Relaxed structures: Hg3Zn4S7

In Hg3Zn4S7, every S atom was replaced by Se or Te. Each began in the structure of Hg3Zn4S7, and the atoms and the lattice relaxed within its symmetry.

Hg3Zn4S7 (I-4m2), relaxed in PBEsol (VASP):
{"group": "I-4m2", "cell": {"a": 3.92, "c": 39.568}, "sites": [["Hg", "2a", 0, 0, 0], ["Hg", "4e", 0, 0, 0.1451], ["S", "2c", 0, 0.5, 0.25], ["S", "4f", 0, 0.5, 0.1045], ["S", "4f", 0, 0.5, 0.5405], ["S", "4f", 0, 0.5, 0.6856], ["Zn", "4e", 0, 0, 0.2825], ["Zn", "4e", 0, 0, 0.4275]]}

Hg3Zn4S7 (I-4m2), relaxed in LDA (our DFT code):
{"group": "I-4m2", "cell": {"a": 3.871, "c": 39.107}, "sites": [["Hg", "2a", 0, 0, 0], ["Hg", "4e", 0, 0, 0.1451], ["S", "2c", 0, 0.5, 0.25], ["S", "4f", 0, 0.5, 0.1045], ["S", "4f", 0, 0.5, 0.5405], ["S", "4f", 0, 0.5, 0.6856], ["Zn", "4e", 0, 0, 0.2825], ["Zn", "4e", 0, 0, 0.4275]]}

Hg3Zn4S7 (I-4m2), relaxed in PBEsol+D3 (SIESTA):
{"group": "I-4m2", "cell": {"a": 3.893, "c": 39.48}, "sites": [["Hg", "2a", 0, 0, 0], ["Hg", "4e", 0, 0, 0.145], ["S", "2c", 0, 0.5, 0.25], ["S", "4f", 0, 0.5, 0.1047], ["S", "4f", 0, 0.5, 0.5403], ["S", "4f", 0, 0.5, 0.6853], ["Zn", "4e", 0, 0, 0.2825], ["Zn", "4e", 0, 0, 0.4275]]}

Hg3Zn4Se7 (I-4m2), relaxed in PBEsol (VASP):
{"group": "I-4m2", "cell": {"a": 4.121, "c": 41.332}, "sites": [["Hg", "2a", 0, 0, 0], ["Hg", "4e", 0, 0, 0.1449], ["Se", "2c", 0, 0.5, 0.25], ["Se", "4f", 0, 0.5, 0.1048], ["Se", "4f", 0, 0.5, 0.5401], ["Se", "4f", 0, 0.5, 0.6849], ["Zn", "4e", 0, 0, 0.2828], ["Zn", "4e", 0, 0, 0.4275]]}

Hg3Zn4Se7 (I-4m2), relaxed in LDA (our DFT code):
{"group": "I-4m2", "cell": {"a": 4.066, "c": 40.811}, "sites": [["Hg", "2a", 0, 0, 0], ["Hg", "4e", 0, 0, 0.1449], ["Se", "2c", 0, 0.5, 0.25], ["Se", "4f", 0, 0.5, 0.1048], ["Se", "4f", 0, 0.5, 0.5401], ["Se", "4f", 0, 0.5, 0.6849], ["Zn", "4e", 0, 0, 0.2828], ["Zn", "4e", 0, 0, 0.4276]]}

Hg3Zn4Se7 (I-4m2), relaxed in PBEsol+D3 (SIESTA):
{"group": "I-4m2", "cell": {"a": 4.096, "c": 41.25}, "sites": [["Hg", "2a", 0, 0, 0], ["Hg", "4e", 0, 0, 0.1449], ["Se", "2c", 0, 0.5, 0.25], ["Se", "4f", 0, 0.5, 0.105], ["Se", "4f", 0, 0.5, 0.5398], ["Se", "4f", 0, 0.5, 0.6847], ["Zn", "4e", 0, 0, 0.2827], ["Zn", "4e", 0, 0, 0.4276]]}

Hg3Zn4Te7 (I-4m2), relaxed in PBEsol (VASP):
{"group": "I-4m2", "cell": {"a": 4.425, "c": 43.843}, "sites": [["Hg", "2a", 0, 0, 0], ["Hg", "4e", 0, 0, 0.1445], ["Te", "2c", 0, 0.5, 0.25], ["Te", "4f", 0, 0.5, 0.1053], ["Te", "4f", 0, 0.5, 0.5392], ["Te", "4f", 0, 0.5, 0.6836], ["Zn", "4e", 0, 0, 0.2834], ["Zn", "4e", 0, 0, 0.4277]]}

Hg3Zn4Te7 (I-4m2), relaxed in LDA (our DFT code):
{"group": "I-4m2", "cell": {"a": 4.372, "c": 43.287}, "sites": [["Hg", "2a", 0, 0, 0], ["Hg", "4e", 0, 0, 0.1445], ["Te", "2c", 0, 0.5, 0.25], ["Te", "4f", 0, 0.5, 0.1052], ["Te", "4f", 0, 0.5, 0.5392], ["Te", "4f", 0, 0.5, 0.6837], ["Zn", "4e", 0, 0, 0.2834], ["Zn", "4e", 0, 0, 0.4278]]}

Hg3Zn4Te7 (I-4m2), relaxed in PBEsol+D3 (SIESTA):
{"group": "I-4m2", "cell": {"a": 4.415, "c": 43.775}, "sites": [["Hg", "2a", 0, 0, 0], ["Hg", "4e", 0, 0, 0.1444], ["Te", "2c", 0, 0.5, 0.25], ["Te", "4f", 0, 0.5, 0.1055], ["Te", "4f", 0, 0.5, 0.5389], ["Te", "4f", 0, 0.5, 0.6832], ["Zn", "4e", 0, 0, 0.2834], ["Zn", "4e", 0, 0, 0.4278]]}

Hg3Zn4Se7 (I-4m2), held on the lattice of Hg3Zn4S7, relaxed in r2SCAN (our DFT code):
{"group": "I-4m2", "cell": {"a": 3.939, "c": 39.919}, "sites": [["Hg", "2a", 0, 0, 0], ["Hg", "4e", 0, 0, 0.145], ["Se", "2c", 0, 0.5, 0.25], ["Se", "4f", 0, 0.5, 0.1046], ["Se", "4f", 0, 0.5, 0.5404], ["Se", "4f", 0, 0.5, 0.6854], ["Zn", "4e", 0, 0, 0.2826], ["Zn", "4e", 0, 0, 0.4275]]}

Hg3Zn4Se7 (I-4m2), held on the lattice of Hg3Zn4S7, relaxed in PBEsol (VASP):
{"group": "I-4m2", "cell": {"a": 3.92, "c": 39.568}, "sites": [["Hg", "2a", 0, 0, 0], ["Hg", "4e", 0, 0, 0.145], ["Se", "2c", 0, 0.5, 0.25], ["Se", "4f", 0, 0.5, 0.1046], ["Se", "4f", 0, 0.5, 0.5404], ["Se", "4f", 0, 0.5, 0.6854], ["Zn", "4e", 0, 0, 0.2826], ["Zn", "4e", 0, 0, 0.4275]]}

Hg3Zn4Se7 (I-4m2), held on the lattice of Hg3Zn4S7, relaxed in LDA (our DFT code):
{"group": "I-4m2", "cell": {"a": 3.871, "c": 39.107}, "sites": [["Hg", "2a", 0, 0, 0], ["Hg", "4e", 0, 0, 0.145], ["Se", "2c", 0, 0.5, 0.25], ["Se", "4f", 0, 0.5, 0.1046], ["Se", "4f", 0, 0.5, 0.5404], ["Se", "4f", 0, 0.5, 0.6854], ["Zn", "4e", 0, 0, 0.2825], ["Zn", "4e", 0, 0, 0.4275]]}

Hg3Zn4Se7 (I-4m2), held on the lattice of Hg3Zn4S7, relaxed in PBEsol+D3 (SIESTA):
{"group": "I-4m2", "cell": {"a": 3.893, "c": 39.481}, "sites": [["Hg", "2a", 0, 0, 0], ["Hg", "4e", 0, 0, 0.1451], ["Se", "2c", 0, 0.5, 0.25], ["Se", "4f", 0, 0.5, 0.1048], ["Se", "4f", 0, 0.5, 0.5403], ["Se", "4f", 0, 0.5, 0.6853], ["Zn", "4e", 0, 0, 0.2825], ["Zn", "4e", 0, 0, 0.4275]]}
